Relaxed structures: WVC2

Shear strain was applied to WVC2 between [001] and [100]. The strain is the decrease of the right angle between them, in hundredths of a radian. Indices refer to the conventional cell of the ordered crystal (Pmm2). On the hexagonal axes of the simpler crystal in which V and W aren't told apart, [001] is of the type <10-10> and [100] is of the type <0001>. Only the atoms relaxed in the strained cells.

WVC2 (Pmm2), relaxed in optB86b-vdW (VASP):
{"group": "Pmm2", "cell": {"a": 2.774, "b": 2.87, "c": 4.955}, "sites": [["C", "1a", 0, 0, 0.6605], ["C", "1b", 0, 0.5, 0.1734], ["V", "1d", 0.5, 0.5, 0.5021], ["W", "1c", 0.5, 0, 0.9973]]}

WVC2 (Pmm2), +1.2% shear strain between [001] and [100], relaxed in r2SCAN (VASP):
{"group": "Pm", "cell": {"a": 2.766, "b": 2.875, "c": 4.973, "beta": 90.69}, "sites": [["C", "1a", 0.998, 0, 0.6613], ["C", "1b", 0.0017, 0.5, 0.1724], ["V", "1b", 0.5003, 0.5, 0.5028], ["W", "1a", 0.4999, 0, 0.9968]]}

WVC2 (Pmm2), +1.2% shear strain between [001] and [100], relaxed in PBEsol (GPAW):
{"group": "Pm", "cell": {"a": 2.761, "b": 2.855, "c": 4.931, "beta": 90.69}, "sites": [["C", "1a", 0.9984, 0, 0.6615], ["C", "1b", 0.0015, 0.5, 0.1722], ["V", "1b", 0.5002, 0.5, 0.5022], ["W", "1a", 0.4999, 0, 0.9975]]}

WVC2 (Pmm2), +2.4% shear strain between [001] and [100], relaxed in r2SCAN (VASP):
{"group": "Pm", "cell": {"a": 2.766, "b": 2.875, "c": 4.973, "beta": 91.38}, "sites": [["C", "1a", 0.9961, 0, 0.6612], ["C", "1b", 0.0035, 0.5, 0.1723], ["V", "1b", 0.5005, 0.5, 0.5029], ["W", "1a", 0.4999, 0, 0.9968]]}

WVC2 (Pmm2), +2.4% shear strain between [001] and [100], relaxed in PBEsol (GPAW):
{"group": "Pm", "cell": {"a": 2.761, "b": 2.855, "c": 4.931, "beta": 91.38}, "sites": [["C", "1a", 0.9967, 0, 0.6614], ["C", "1b", 0.003, 0.5, 0.1721], ["V", "1b", 0.5005, 0.5, 0.5023], ["W", "1a", 0.4998, 0, 0.9975]]}

WVC2 (Pmm2), +3.6% shear strain between [001] and [100], relaxed in r2SCAN (VASP):
{"group": "Pm", "cell": {"a": 2.766, "b": 2.875, "c": 4.973, "beta": 92.06}, "sites": [["C", "1a", 0.9941, 0, 0.6611], ["C", "1b", 0.0054, 0.5, 0.1722], ["V", "1b", 0.5007, 0.5, 0.5032], ["W", "1a", 0.4998, 0, 0.9969]]}

WVC2 (Pmm2), +3.6% shear strain between [001] and [100], relaxed in PBEsol (GPAW):
{"group": "Pm", "cell": {"a": 2.761, "b": 2.855, "c": 4.931, "beta": 92.06}, "sites": [["C", "1a", 0.9951, 0, 0.6612], ["C", "1b", 0.0045, 0.5, 0.172], ["V", "1b", 0.5006, 0.5, 0.5025], ["W", "1a", 0.4998, 0, 0.9976]]}

WVC2 (Pmm2), +3.6% shear strain between [001] and [100], relaxed in optB86b-vdW (VASP):
{"group": "Pm", "cell": {"a": 2.775, "b": 2.87, "c": 4.956, "beta": 92.06}, "sites": [["C", "1a", 0.9949, 0, 0.6603], ["C", "1b", 0.0046, 0.5, 0.1731], ["V", "1b", 0.5009, 0.5, 0.5025], ["W", "1a", 0.4996, 0, 0.9974]]}
